Magnetic moments of Na2CrMnO4 (C2/c)

The starting structure is that of Li2CrFeO4 (Imma), with Fe replaced by Mn, and Li replaced by Na.

Method
VASP relaxed the atoms and the lattice in PBE+U, with PBE PAW potentials (O, Na_pv, Cr_pv, Mn_pv), a 520 eV cutoff, Gaussian smearing of 0.05 eV, U = 3.7 eV on Cr d, U = 3.9 eV on Mn d and 5×5×5 k-points along the computed cell's own vectors. r2SCAN was run once at that geometry, with no U, from the same starting spins. Its potential for Cr has the 3p shell in the core. The spins are collinear and spin–orbit coupling is left out, so no moment has an orbital part. An atom's moment is the part within a sphere round it, so the atoms' moments needn't add up to the cell's. In a test, such moments on V to Ni lay typically 0.2 to 0.4 μB from measured ordered moments. In a test, a search of spin orders like the one below ended with antiparallel spins for three in four known antiferromagnets, and with parallel ones for seven in eight ferromagnets.

Computing times, on virtual CPUs of a shared server
Method | k-points | Work | Runs | Total CPU time
PBE+U (VASP) | 5×5×5 | 1 cell of 16 atoms, relaxed | 12 | 4.1 h
r2SCAN (VASP) | 5×5×5 | 1 cell of 16 atoms, fixed geometry | 1 | 51 min
A total includes any relaxation, mostly from another method's geometry, and further runs for band edges, spin states, other properties or references, whose cells and meshes can differ.

The PBE+U formation energy is against the pure elements, each relaxed by the same method but with no U on Cr or Mn. It includes the fitted corrections of Wang et al. (2021) that the Materials Project uses: −0.687 eV for each O, −1.999 eV for each Cr and −1.668 eV for each Mn. In a test on known compounds, such values lay typically 0.05 eV per atom from measured enthalpies, and over 0.18 in one case of ten. It doesn't show whether the crystal is stable against other compounds.

Results
Property | Method and value
Net spin moment of the 16-atom cell | PBE+U gives 0.00 μB, r2SCAN gives 0.00 μB
Formation energy | PBE+U gives −2.109 eV/atom
Volume | PBE+U gives 10.81 Å³ per atom

In PBE+U the state given has antiparallel spins that cancel, and a gap at the computed k-points. Its spins started with sizes of 4 μB on Cr and 5 μB on Mn. The crystal was first relaxed from a start with parallel spins, and two other patterns of signs were then tried at that geometry. The lower lay 3 meV per atom of Cr or Mn below the first state, so it was relaxed in its turn and is the one given. The first had parallel spins, with a net moment of 14.00 μB for this cell. So small a difference leaves the true order open. The relaxation kept the symmetry of the atoms and their starting spins. Any distortions of under 0.02 Å were then averaged out. The crystal started in the space group Imma and ended in C2/c. That change may belong to this one state at 0 K, and need not be seen in a sample.

Structure
The crystal is monoclinic (C2/c). Its 16-atom cell in extended XYZ format, in Å:
16
Lattice="-3.0955 3.0169 4.3508 3.0955 -3.0169 4.3508 3.2929 3.2114 -4.3508" pbc="T T T"
O 1.514 4.642 0.161
O 1.878 1.683 4.511
O 3.342 -0.041 2.311
O 3.145 3.35 2.311
O 0.148 -0.138 2.04
O -0.049 3.253 2.04
O 1.415 1.528 -0.161
O 1.779 -1.431 4.19
Na -1.548 1.508 2.175
Na 1.646 1.606 2.175
Na 0 0 4.351
Na 3.194 0.097 0
Cr 0 0 0
Cr 0.099 3.114 0
Mn 1.646 1.606 -2.175
Mn 1.548 -1.508 2.175

Spin moments in μB, in the same order of atoms:
PBE+U: 0.03 −0.03 −0.06 0.06 0.06 −0.06 −0.03 0.03 0.00 0.00 0.00 0.00 2.93 −2.93 3.88 −3.88
r2SCAN: 0.01 −0.01 −0.06 0.06 0.06 −0.06 −0.01 0.01 0.00 0.00 0.00 0.00 2.85 −2.85 3.75 −3.75